Relaxed structures: La3N2S

One point defect at a time was put into La3N2S: N vacancy; S vacancy; C interstitial. The perfect cell has 24 atoms. Its lattice was held, and the atoms relaxed.

A neutral N vacancy in La3N2S (P-3m1), 24-atom cell, relaxed in r2SCAN:
{"group": "P3m1", "cell": {"a": 7.665, "c": 9.791}, "sites": [["La", "1a", 0, 0, 0.2973], ["La", "1b", "1/3", "2/3", 0.0019], ["La", "1c", "2/3", "1/3", 0.7032], ["La", "3d", 0.0022, 0.5011, 0.3004], ["La", "3d", 0.1741, 0.3483, 0.6981], ["La", "3d", 0.3455, 0.1727, 0.0049], ["N", "1c", "2/3", "1/3", 0.1498], ["N", "3d", 0.0021, 0.501, 0.8376], ["N", "3d", 0.1661, 0.3322, 0.1626], ["S", "1b", "1/3", "2/3", 0.4963], ["S", "3d", 0.3326, 0.1663, 0.5011]]}

A neutral N vacancy in La3N2S (P-3m1), 24-atom cell, relaxed in PBEsol:
{"group": "P3m1", "cell": {"a": 7.577, "c": 9.687}, "sites": [["La", "1a", 0, 0, 0.2985], ["La", "1b", "1/3", "2/3", 0.0023], ["La", "1c", "2/3", "1/3", 0.7023], ["La", "3d", 0.0019, 0.501, 0.3012], ["La", "3d", 0.1745, 0.3491, 0.6977], ["La", "3d", 0.3449, 0.1725, 0.0047], ["N", "1c", "2/3", "1/3", 0.1476], ["N", "3d", 0.002, 0.501, 0.8382], ["N", "3d", 0.166, 0.3319, 0.1619], ["S", "1b", "1/3", "2/3", 0.4962], ["S", "3d", 0.3324, 0.1662, 0.5015]]}

A neutral N vacancy in La3N2S (P-3m1), 24-atom cell, relaxed in r2SCAN+SOC:
{"group": "P3m1", "cell": {"a": 7.664, "c": 9.789}, "sites": [["La", "1a", 0, 0, 0.2972], ["La", "1b", "1/3", "2/3", 0.0021], ["La", "1c", "2/3", "1/3", 0.7033], ["La", "3d", 0.0022, 0.5011, 0.3003], ["La", "3d", 0.1741, 0.3483, 0.6983], ["La", "3d", 0.3454, 0.1727, 0.0049], ["N", "1c", "2/3", "1/3", 0.1498], ["N", "3d", 0.0022, 0.5011, 0.8375], ["N", "3d", 0.1661, 0.3322, 0.1626], ["S", "1b", "1/3", "2/3", 0.4961], ["S", "3d", 0.3327, 0.1663, 0.5011]]}

A neutral S vacancy in La3N2S (P-3m1), 24-atom cell, relaxed in r2SCAN:
{"group": "P-3m1", "cell": {"a": 7.665, "c": 9.791}, "sites": [["La", "1a", 0, 0, 0], ["La", "2d", "1/3", "2/3", 0.7026], ["La", "3e", 0, 0.5, 0], ["La", "6i", 0.1662, 0.3324, 0.297], ["N", "2d", "1/3", "2/3", 0.1708], ["N", "6i", 0.1664, 0.3329, 0.8372], ["S", "3f", 0, 0.5, 0.5]]}

A neutral S vacancy in La3N2S (P-3m1), 24-atom cell, relaxed in PBEsol:
{"group": "P-3m1", "cell": {"a": 7.577, "c": 9.687}, "sites": [["La", "1a", 0, 0, 0], ["La", "2d", "1/3", "2/3", 0.7018], ["La", "3e", 0, 0.5, 0], ["La", "6i", 0.1664, 0.3328, 0.2969], ["N", "2d", "1/3", "2/3", 0.1717], ["N", "6i", 0.1662, 0.3324, 0.8372], ["S", "3f", 0, 0.5, 0.5]]}

A neutral S vacancy in La3N2S (P-3m1), 24-atom cell, relaxed in r2SCAN+SOC:
{"group": "P-3m1", "cell": {"a": 7.664, "c": 9.789}, "sites": [["La", "1a", 0, 0, 0], ["La", "2d", "1/3", "2/3", 0.7027], ["La", "3e", 0, 0.5, 0], ["La", "6i", 0.1662, 0.3324, 0.2969], ["N", "2d", "1/3", "2/3", 0.1709], ["N", "6i", 0.1664, 0.3328, 0.8371], ["S", "3f", 0, 0.5, 0.5]]}

A neutral C interstitial in La3N2S (P-3m1), 24-atom cell, relaxed in r2SCAN:
25
Lattice="7.6647 0 0 -3.8323 6.6378 0 0 0 9.7915" pbc="T T T"
La 5.601 3.404 0.003
N 1.956 1.084 1.533
N 5.733 1.055 1.623
N 3.883 4.396 1.607
N 0.037 4.464 1.623
La 0.045 2.187 2.816
La 2.01 5.477 2.797
La 3.902 2.155 2.872
La -1.831 5.5 2.872
S 2.002 3.261 4.793
S 0.234 6.503 4.78
S -3.739 6.593 4.793
S -1.843 3.277 4.851
La 2.209 0.937 6.647
La 5.889 1.077 6.836
La 0.096 4.318 6.836
La 3.895 4.389 6.818
C 0.559 1.89 7.899
N 3.964 2.193 8.144
N -1.834 5.427 8.144
N 1.963 5.505 8.165
N -0.372 2.427 8.636
La 0.072 0.021 9.686
La 1.934 3.246 9.686
La 0.043 6.613 9.698

A neutral C interstitial in La3N2S (P-3m1), 24-atom cell, relaxed in PBEsol:
25
Lattice="7.5767 0 0 -3.7884 6.5616 0 0 0 9.6866" pbc="T T T"
La 5.532 3.368 0.01
N 1.937 1.069 1.513
N 5.668 1.045 1.599
N 3.837 4.346 1.593
N 0.035 4.412 1.599
La 0.042 2.163 2.791
La 1.985 5.416 2.772
La 3.853 2.132 2.852
La -1.814 5.44 2.852
S 1.972 3.223 4.747
S 0.242 6.422 4.725
S -3.699 6.523 4.747
S -1.822 3.239 4.799
La 2.201 0.917 6.563
La 3.849 4.339 6.736
La 5.818 1.063 6.754
La 0.095 4.273 6.754
C 0.56 1.864 7.811
N 3.915 2.167 8.054
N -1.814 5.368 8.054
N 1.946 5.438 8.081
N -0.366 2.398 8.542
La 0.065 0.014 9.59
La 1.914 3.218 9.59
La 0.039 6.539 9.597

A neutral C interstitial in La3N2S (P-3m1), 24-atom cell, relaxed in r2SCAN+SOC:
25
Lattice="7.6641 0 0 -3.8321 6.6373 0 0 0 9.7892" pbc="T T T"
La 5.602 3.403 0.003
N 1.958 1.082 1.53
N 5.733 1.055 1.622
N 3.884 4.395 1.609
N 0.036 4.463 1.622
La 0.045 2.187 2.816
La 2.01 5.477 2.796
La 3.902 2.155 2.872
La -1.831 5.5 2.872
S -1.842 3.276 4.85
S 2.001 3.261 4.792
S 0.234 6.502 4.779
S -3.739 6.592 4.792
La 2.209 0.937 6.646
La 5.889 1.077 6.835
La 0.096 4.317 6.835
La 3.895 4.388 6.817
C 0.559 1.889 7.897
N 3.963 2.194 8.142
N -1.835 5.427 8.142
N 1.964 5.503 8.163
N -0.373 2.428 8.633
La 0.071 0.023 9.684
La 1.932 3.246 9.684
La 0.043 6.613 9.697
